Relaxed structures: Ca3Mg4Y2

Films of Ca3Mg4Y2 were cut with (0001), (10-10), (11-20) or (10-11) faces. Each has the bulk's composition, and bare surfaces. Indices refer to the conventional cell of the ordered crystal (P-3m1). The in-plane lattice was held at the bulk's, and all atoms relaxed.

Ca3Mg4Y2 (P-3m1), relaxed in PBEsol:
{"group": "P-3m1", "cell": {"a": 5.477, "c": 10.238}, "sites": [["Ca", "1a", 0, 0, 0], ["Ca", "2d", "1/3", "2/3", 0.423], ["Mg", "2c", 0, 0, 0.3336], ["Mg", "2d", "1/3", "2/3", 0.1064], ["Y", "2d", "1/3", "2/3", 0.7917]]}

The (0001) surface of Ca3Mg4Y2 (P-3m1), 10.2 Å film, relaxed in r2SCAN:
9
Lattice="5.5529 0 0 -2.7765 4.809 0 0 0 21.6619" pbc="T T F"
Ca 2.776 1.603 6.378
Mg 0 0 7.574
Y 0 3.206 8.627
Mg 2.776 1.603 9.67
Ca 0 0 10.831
Mg 0 3.206 11.992
Y 2.776 1.603 13.034
Mg 0 0 14.088
Ca 0 3.206 15.284

The (0001) surface of Ca3Mg4Y2 (P-3m1), 10.2 Å film, relaxed in PBEsol:
9
Lattice="5.4766 0 0 -2.7383 4.7429 0 0 0 21.6619" pbc="T T F"
Ca 2.738 1.581 6.437
Mg 0 0 7.619
Y 0 3.162 8.655
Mg 2.738 1.581 9.699
Ca 0 0 10.831
Mg 0 3.162 11.963
Y 2.738 1.581 13.007
Mg 0 0 14.042
Ca 0 3.162 15.224

The (10-10) surface of Ca3Mg4Y2 (P-3m1), 9.5 Å film, relaxed in r2SCAN:
18
Lattice="5.5529 0 0 0 10.3492 0 0 0 20.9048" pbc="T T F"
Ca 0 4.395 6.572
Mg 0 1.053 6.832
Y 0 8.061 6.834
Mg 2.776 6.415 7.858
Mg 2.776 3.043 8.039
Ca 2.776 10.024 8.031
Y 0 2.244 9.782
Ca 0 6.039 9.757
Mg 0 9.377 9.83
Mg 2.776 0.972 11.074
Ca 2.776 4.31 11.147
Y 2.776 8.105 11.123
Ca 0 0.326 12.874
Mg 0 7.306 12.866
Mg 0 3.935 13.047
Y 2.776 2.288 14.071
Mg 2.776 9.296 14.073
Ca 2.776 5.954 14.333

The (10-10) surface of Ca3Mg4Y2 (P-3m1), 9.5 Å film, relaxed in PBEsol:
18
Lattice="5.4766 0 0 0 10.2377 0 0 0 20.9048" pbc="T T F"
Ca 0 4.352 6.628
Mg 0 1.023 6.872
Y 0 7.94 6.888
Mg 2.738 6.328 7.903
Mg 2.738 2.966 8.039
Ca 2.738 9.86 8.065
Y 0 2.24 9.77
Ca 0 5.981 9.787
Mg 0 9.282 9.844
Mg 2.738 0.956 11.061
Ca 2.738 4.257 11.118
Y 2.738 7.998 11.134
Ca 0 0.378 12.84
Mg 0 7.272 12.865
Mg 0 3.91 13.002
Y 2.738 2.298 14.016
Mg 2.738 9.215 14.032
Ca 2.738 5.886 14.277

The (11-20) surface of Ca3Mg4Y2 (P-3m1), 11.0 Å film, relaxed in r2SCAN:
36
Lattice="10.3492 0 0 0 9.618 0 0 0 21.2149" pbc="T T F"
Ca 5.978 1.696 6.289
Ca 4.371 7.922 6.289
Ca 0 4.809 6.428
Mg 9.313 1.512 6.544
Mg 1.037 8.106 6.544
Y 2.195 1.561 6.649
Mg 3.556 4.656 6.572
Mg 6.794 4.962 6.572
Y 8.154 8.057 6.649
Mg 6.843 0.09 9.181
Ca 4.424 3.141 9.215
Mg 1.114 3.198 9.212
Y 8.219 3.235 9.159
Y 2.131 6.383 9.159
Mg 9.235 6.42 9.212
Ca 5.925 6.477 9.215
Mg 3.506 9.528 9.181
Ca 0 0 9.296
Ca 0 4.809 11.918
Mg 9.235 1.611 12.003
Ca 5.925 1.668 12
Mg 3.506 4.719 12.034
Mg 6.843 4.899 12.034
Mg 1.114 8.007 12.003
Ca 4.424 7.95 12
Y 2.131 1.574 12.055
Y 8.219 8.044 12.055
Mg 6.794 0.153 14.643
Y 8.154 3.248 14.566
Y 2.195 6.37 14.566
Mg 3.556 9.465 14.643
Mg 1.037 3.297 14.671
Mg 9.313 6.321 14.671
Ca 0 0 14.787
Ca 4.371 3.113 14.926
Ca 5.978 6.505 14.926

The (11-20) surface of Ca3Mg4Y2 (P-3m1), 11.0 Å film, relaxed in PBEsol:
36
Lattice="10.2377 0 0 0 9.4857 0 0 0 21.2149" pbc="T T F"
Ca 5.924 1.647 6.361
Ca 4.314 7.839 6.361
Ca 0 4.743 6.499
Mg 9.227 1.475 6.571
Mg 3.51 4.609 6.608
Mg 6.728 4.877 6.608
Mg 1.011 8.01 6.571
Y 2.198 1.552 6.736
Y 8.04 7.934 6.736
Mg 6.782 0.087 9.23
Ca 4.384 3.094 9.223
Y 8.118 3.19 9.154
Y 2.12 6.295 9.154
Ca 5.854 6.392 9.223
Mg 3.456 9.399 9.23
Ca 0 0 9.295
Mg 1.098 3.158 9.259
Mg 9.14 6.327 9.259
Ca 0 4.743 11.92
Ca 5.854 1.649 11.992
Mg 9.14 1.584 11.956
Mg 3.456 4.656 11.985
Mg 6.782 4.83 11.985
Ca 4.384 7.837 11.992
Mg 1.098 7.901 11.956
Y 2.12 1.552 12.061
Y 8.118 7.933 12.061
Y 8.04 3.191 14.478
Y 2.198 6.295 14.478
Mg 6.728 0.134 14.606
Mg 1.011 3.268 14.644
Mg 9.227 6.218 14.644
Mg 3.51 9.352 14.606
Ca 0 0 14.716
Ca 4.314 3.096 14.854
Ca 5.924 6.39 14.854

The (10-11) surface of Ca3Mg4Y2 (P-3m1), 12.9 Å film, relaxed in r2SCAN:
27
Lattice="5.5529 0 0 -2.7765 11.4119 0 0 0 25.3916" pbc="T T F"
Mg 0 2.905 6.512
Mg 2.776 5.022 7.029
Ca 0 7.839 7.003
Y 2.776 10.827 7.919
Ca 2.776 1.921 8.353
Y 0 4.718 9.011
Ca 2.776 7.39 9.429
Mg 0 10.065 9.675
Mg 0 1.735 10.259
Mg 2.776 4.366 10.813
Mg 0 7.183 11.283
Ca 2.776 10.158 11.612
Y 2.776 1.368 12.068
Ca 0 4.032 12.696
Y 2.776 6.697 13.323
Ca 0 9.318 13.779
Mg 0 0.881 14.109
Mg 2.776 3.698 14.578
Mg 0 6.329 15.133
Mg 2.776 9.411 15.717
Ca 2.776 0.674 15.963
Y 0 3.346 16.381
Ca 2.776 6.143 17.039
Y 0 8.65 17.473
Ca 0 0.226 18.388
Mg 2.776 3.043 18.363
Mg 0 5.16 18.88

The (10-11) surface of Ca3Mg4Y2 (P-3m1), 12.9 Å film, relaxed in PBEsol:
27
Lattice="5.4766 0 0 -2.7383 11.283 0 0 0 25.3916" pbc="T T F"
Mg 0 2.828 6.596
Mg 2.738 4.978 7.084
Ca 0 7.766 7.076
Y 2.738 10.679 7.996
Ca 2.738 1.885 8.413
Y 0 4.685 9.049
Ca 2.738 7.301 9.467
Mg 0 9.958 9.73
Mg 0 1.719 10.284
Mg 2.738 4.311 10.845
Mg 0 7.09 11.307
Ca 2.738 10.041 11.627
Y 2.738 1.334 12.084
Ca 0 3.987 12.696
Y 2.738 6.64 13.308
Ca 0 9.215 13.765
Mg 0 0.883 14.084
Mg 2.738 3.662 14.546
Mg 0 6.254 15.107
Mg 2.738 9.298 15.662
Ca 2.738 0.673 15.925
Y 0 3.288 16.343
Ca 2.738 6.089 16.979
Y 0 8.577 17.396
Ca 0 0.208 18.315
Mg 2.738 2.995 18.308
Mg 0 5.145 18.796
